Relaxed structures: H5NCl2

Hydrostatic pressure was applied to H5NCl2. The atoms and the lattice relaxed at each pressure.

H5NCl2 (Imm2), relaxed in rVV10 (our DFT code):
{"group": "Imm2", "cell": {"a": 5.484, "b": 5.874, "c": 6.805}, "sites": [["Cl", "2a", 0, 0, 0.2388], ["Cl", "2a", 0, 0, 0.754], ["H", "2a", 0, 0, 0.9533], ["H", "4c", 0.1553, 0.5, 0.9151], ["H", "4d", 0, 0.3561, 0.0921], ["N", "2b", 0, 0.5, 0.0034]]}

H5NCl2 (Imm2), relaxed in PBEsol+D3(BJ) (Quantum ESPRESSO):
{"group": "Imm2", "cell": {"a": 5.407, "b": 5.799, "c": 6.673}, "sites": [["Cl", "2a", 0, 0, 0.2361], ["Cl", "2a", 0, 0, 0.756], ["H", "2a", 0, 0, 0.9637], ["H", "4c", 0.159, 0.5, 0.9106], ["H", "4d", 0, 0.3529, 0.0927], ["N", "2b", 0, 0.5, 0.0014]]}

H5NCl2 (Imm2), relaxed in LDA (SIESTA):
{"group": "Imm2", "cell": {"a": 5.345, "b": 5.671, "c": 6.562}, "sites": [["Cl", "2a", 0, 0, 0.2497], ["Cl", "2a", 0, 0, 0.7628], ["H", "2a", 0, 0, 0.0336], ["H", "4c", 0.1628, 0.5, 0.0919], ["H", "4d", 0, 0.3479, 0.9039], ["N", "2b", 0, 0.5, 0.9983]]}

H5NCl2 (Imm2), at 2 GPa, relaxed in HSE06+D3 (VASP):
{"group": "Imm2", "cell": {"a": 5.33, "b": 5.661, "c": 6.647}, "sites": [["Cl", "2a", 0, 0, 0.2476], ["Cl", "2a", 0, 0, 0.76], ["H", "2a", 0, 0, 0.0471], ["H", "4c", 0.1578, 0.5, 0.086], ["H", "4d", 0, 0.3526, 0.9064], ["N", "2b", 0, 0.5, 0.9965]]}

H5NCl2 (Imm2), at 2 GPa, relaxed in rVV10 (our DFT code):
{"group": "Imm2", "cell": {"a": 5.34, "b": 5.631, "c": 6.645}, "sites": [["Cl", "2a", 0, 0, 0.2518], ["Cl", "2a", 0, 0, 0.7585], ["H", "2a", 0, 0, 0.0483], ["H", "4c", 0.1591, 0.5, 0.0862], ["H", "4d", 0, 0.3505, 0.9046], ["N", "2b", 0, 0.5, 0.9959]]}

H5NCl2 (Imm2), at 2 GPa, relaxed in r2SCAN+D3(BJ) (our DFT code):
{"group": "Imm2", "cell": {"a": 5.318, "b": 5.629, "c": 6.612}, "sites": [["Cl", "2a", 0, 0, 0.2485], ["Cl", "2a", 0, 0, 0.7611], ["H", "2a", 0, 0, 0.0441], ["H", "4c", 0.1581, 0.5, 0.0867], ["H", "4d", 0, 0.3519, 0.9061], ["N", "2b", 0, 0.5, 0.9968]]}

H5NCl2 (Imm2), at 2 GPa, relaxed in PBEsol+D3(BJ) (Quantum ESPRESSO):
{"group": "Imm2", "cell": {"a": 5.274, "b": 5.559, "c": 6.505}, "sites": [["Cl", "2a", 0, 0, 0.2511], ["Cl", "2a", 0, 0, 0.7607], ["H", "2a", 0, 0, 0.0391], ["H", "4c", 0.1628, 0.5, 0.0905], ["H", "4d", 0, 0.347, 0.9033], ["N", "2b", 0, 0.5, 0.9975]]}

H5NCl2 (Imm2), at 2 GPa, relaxed in LDA (SIESTA):
{"group": "Imm2", "cell": {"a": 5.226, "b": 5.48, "c": 6.444}, "sites": [["Cl", "2a", 0, 0, 0.2396], ["Cl", "2a", 0, 0, 0.7456], ["H", "2a", 0, 0, 0.9644], ["H", "4c", 0.1661, 0.5, 0.907], ["H", "4d", 0, 0.3434, 0.099], ["N", "2b", 0, 0.5, 0.0023]]}

H5NCl2 (Imm2), at 4 GPa, relaxed in HSE06+D3 (VASP):
{"group": "Imm2", "cell": {"a": 5.227, "b": 5.487, "c": 6.521}, "sites": [["Cl", "2a", 0, 0, 0.2423], ["Cl", "2a", 0, 0, 0.7481], ["H", "2a", 0, 0, 0.952], ["H", "4c", 0.1606, 0.5, 0.9128], ["H", "4d", 0, 0.3484, 0.096], ["N", "2b", 0, 0.5, 0.0039]]}

H5NCl2 (Imm2), at 4 GPa, relaxed in rVV10 (our DFT code):
{"group": "Imm2", "cell": {"a": 5.239, "b": 5.472, "c": 6.539}, "sites": [["Cl", "2a", 0, 0, 0.2548], ["Cl", "2a", 0, 0, 0.7564], ["H", "2a", 0, 0, 0.0485], ["H", "4c", 0.1618, 0.5, 0.0876], ["H", "4d", 0, 0.3467, 0.9027], ["N", "2b", 0, 0.5, 0.9958]]}

H5NCl2 (Imm2), at 4 GPa, relaxed in r2SCAN+D3(BJ) (our DFT code):
{"group": "Imm2", "cell": {"a": 5.213, "b": 5.465, "c": 6.503}, "sites": [["Cl", "2a", 0, 0, 0.2412], ["Cl", "2a", 0, 0, 0.7481], ["H", "2a", 0, 0, 0.9554], ["H", "4c", 0.1611, 0.5, 0.9121], ["H", "4d", 0, 0.3479, 0.0959], ["N", "2b", 0, 0.5, 0.0033]]}

H5NCl2 (Imm2), at 4 GPa, relaxed in PBEsol+D3(BJ) (Quantum ESPRESSO):
{"group": "Imm2", "cell": {"a": 5.179, "b": 5.402, "c": 6.399}, "sites": [["Cl", "2a", 0, 0, 0.2547], ["Cl", "2a", 0, 0, 0.7583], ["H", "2a", 0, 0, 0.04], ["H", "4c", 0.1655, 0.5, 0.0918], ["H", "4d", 0, 0.3432, 0.9011], ["N", "2b", 0, 0.5, 0.9972]]}

H5NCl2 (Imm2), at 4 GPa, relaxed in LDA (SIESTA):
{"group": "Imm2", "cell": {"a": 5.137, "b": 5.347, "c": 6.359}, "sites": [["Cl", "2a", 0, 0, 0.2573], ["Cl", "2a", 0, 0, 0.7584], ["H", "2a", 0, 0, 0.0363], ["H", "4c", 0.1685, 0.5, 0.0941], ["H", "4d", 0, 0.3403, 0.8992], ["N", "2b", 0, 0.5, 0.9976]]}

H5NCl2 (Imm2), at 8 GPa, relaxed in HSE06+D3 (VASP):
{"group": "Imm2", "cell": {"a": 5.083, "b": 5.252, "c": 6.35}, "sites": [["Cl", "2a", 0, 0, 0.2567], ["Cl", "2a", 0, 0, 0.7541], ["H", "2a", 0, 0, 0.0479], ["H", "4c", 0.1647, 0.5, 0.0896], ["H", "4d", 0, 0.3426, 0.901], ["N", "2b", 0, 0.5, 0.9962]]}

H5NCl2 (Imm2), at 8 GPa, relaxed in rVV10 (our DFT code):
{"group": "Imm2", "cell": {"a": 5.098, "b": 5.252, "c": 6.392}, "sites": [["Cl", "2a", 0, 0, 0.2583], ["Cl", "2a", 0, 0, 0.7532], ["H", "2a", 0, 0, 0.048], ["H", "4c", 0.1656, 0.5, 0.0899], ["H", "4d", 0, 0.3414, 0.9004], ["N", "2b", 0, 0.5, 0.9961]]}

H5NCl2 (Imm2), at 8 GPa, relaxed in r2SCAN+D3(BJ) (our DFT code):
{"group": "Imm2", "cell": {"a": 5.066, "b": 5.241, "c": 6.355}, "sites": [["Cl", "2a", 0, 0, 0.2444], ["Cl", "2a", 0, 0, 0.7441], ["H", "2a", 0, 0, 0.9555], ["H", "4c", 0.1652, 0.5, 0.9099], ["H", "4d", 0, 0.3425, 0.0985], ["N", "2b", 0, 0.5, 0.0032]]}

H5NCl2 (Imm2), at 8 GPa, relaxed in PBEsol+D3(BJ) (Quantum ESPRESSO):
{"group": "Imm2", "cell": {"a": 5.044, "b": 5.186, "c": 6.256}, "sites": [["Cl", "2a", 0, 0, 0.2589], ["Cl", "2a", 0, 0, 0.7546], ["H", "2a", 0, 0, 0.0403], ["H", "4c", 0.1692, 0.5, 0.094], ["H", "4d", 0, 0.3379, 0.8984], ["N", "2b", 0, 0.5, 0.9974]]}

H5NCl2 (Imm2), at 8 GPa, relaxed in LDA (SIESTA):
{"group": "Imm2", "cell": {"a": 5.008, "b": 5.152, "c": 6.237}, "sites": [["Cl", "2a", 0, 0, 0.2606], ["Cl", "2a", 0, 0, 0.7553], ["H", "2a", 0, 0, 0.0367], ["H", "4c", 0.1719, 0.5, 0.0961], ["H", "4d", 0, 0.3358, 0.8967], ["N", "2b", 0, 0.5, 0.9978]]}
